Relaxed structures: K3Ir2O6

In K3Ir2O6, one K atom in 12 was replaced by Sr or Ba. All runs used one cell of 44 atoms, in which the atoms and the lattice relaxed.

K3Ir2O6 (R-3), relaxed in r2SCAN:
{"group": "R-3", "cell": {"a": 10.815, "c": 10.593}, "sites": [["Ir", "3a", 0, 0, 0], ["Ir", "3b", 0, 0, 0.5], ["Ir", "6c", 0, 0, 0.2411], ["K", "18f", 0.0255, 0.631, 0.3492], ["O", "18f", 0.0194, 0.8765, 0.3702], ["O", "18f", 0.0271, 0.8728, 0.8797]]}

K3Ir2O6 (R-3), relaxed in PBEsol:
{"group": "R-3", "cell": {"a": 10.76, "c": 10.579}, "sites": [["Ir", "3a", 0, 0, 0], ["Ir", "3b", 0, 0, 0.5], ["Ir", "6c", 0, 0, 0.2417], ["K", "18f", 0.0259, 0.6307, 0.3499], ["O", "18f", 0.0193, 0.8758, 0.3703], ["O", "18f", 0.0269, 0.8725, 0.8797]]}

Ba substituting for K in K3Ir2O6 (R-3), 1 in 12, spin-polarized, relaxed in r2SCAN:
44
Lattice="5.4441 -3.0947 7.0887 -5.3455 -3.0774 7.0206 -0.0345 -6.2965 -7.1106" pbc="T T T"
Ir -0.03 -6.284 -7.072
Ir -0.007 -6.295 -4.519
O 0.938 -7.474 -3.179
O -1.459 -6.483 -3.152
O 0.627 -4.91 -3.185
Ir 0.028 -6.282 -1.826
O -0.556 -7.615 -0.46
O 1.484 -6.088 -0.47
O -0.853 -5.122 -0.454
K 1.87 -8.797 0.137
K -3.11 -6.559 0.065
K 1.257 -3.378 0.135
Ir 0.02 -6.285 0.923
O -3.8 -9.113 1.203
O 4.434 -8.203 1.303
O -0.551 -1.436 1.3
O 0.984 -7.457 2.235
O -1.53 -6.58 2.222
O 0.609 -4.868 2.221
Ba -2.213 -9.023 3.303
K -1.235 -2.876 3.336
K 3.615 -6.836 3.414
Ir 0.02 -6.273 3.506
K -3.544 -5.542 3.583
K 1.401 -9.607 3.677
K 2.28 -3.535 3.733
O -0.962 -5.063 4.745
O -0.563 -7.718 4.816
O 1.562 -5.995 4.785
O 0.585 -11.032 5.743
O -4.4 -4.224 5.739
O 3.939 -3.327 5.84
Ir 0.029 -6.224 6.054
K -1.827 -3.656 6.744
K 3.172 -5.876 6.906
K -1.221 -9.052 7.033
O 0.924 -7.359 7.43
O -1.423 -6.369 7.409
O 0.608 -4.837 7.37
Ir 0.041 -6.157 8.766
O -0.516 -7.486 10.16
O 1.493 -5.963 10.152
O -0.838 -4.969 10.159
Ir 0.064 -6.145 11.534

Ba substituting for K in K3Ir2O6 (R-3), 1 in 12, spin-polarized, relaxed in PBEsol:
44
Lattice="5.384 -3.0913 7.0775 -5.3113 -3.0525 7.0378 -0.0028 -6.2645 -7.1124" pbc="T T T"
Ir 0.039 -6.258 -4.551
O 0.953 -7.417 -3.183
O -1.379 -6.431 -3.174
O 0.648 -4.904 -3.19
Ir 0.057 -6.247 -1.797
O -0.538 -7.582 -0.435
O 1.481 -6.067 -0.402
O -0.834 -5.084 -0.432
K -3.079 -6.507 0.085
K 1.867 -8.766 0.159
K 1.253 -3.361 0.152
Ir 0.018 -6.255 0.939
O -3.742 -9.061 1.18
O 4.432 -8.159 1.26
O -0.524 -1.425 1.27
O 0.959 -7.47 2.236
O -1.527 -6.523 2.224
O 0.569 -4.822 2.226
Ba -2.186 -8.971 3.274
K -1.212 -2.848 3.316
K 3.585 -6.824 3.369
Ir 0.013 -6.247 3.502
K -3.518 -5.51 3.624
K 1.415 -9.576 3.683
K 2.244 -3.52 3.75
O -0.562 -7.679 4.811
O 1.536 -5.996 4.771
O -0.941 -5.025 4.752
O 0.6 -10.948 5.727
O -4.352 -4.224 5.74
O 3.86 -3.313 5.826
Ir 0.018 -6.198 6.068
K -1.816 -3.643 6.73
K 3.135 -5.849 6.873
Ir 0.079 -12.392 7.001
K -1.2 -9.015 6.992
O -1.418 -6.335 7.437
O 0.592 -4.829 7.391
O 0.897 -7.325 7.457
Ir 0.025 -6.131 8.803
O -0.534 -7.454 10.195
O 1.472 -5.942 10.172
O -0.854 -4.941 10.184
Ir 0.044 -6.116 11.551
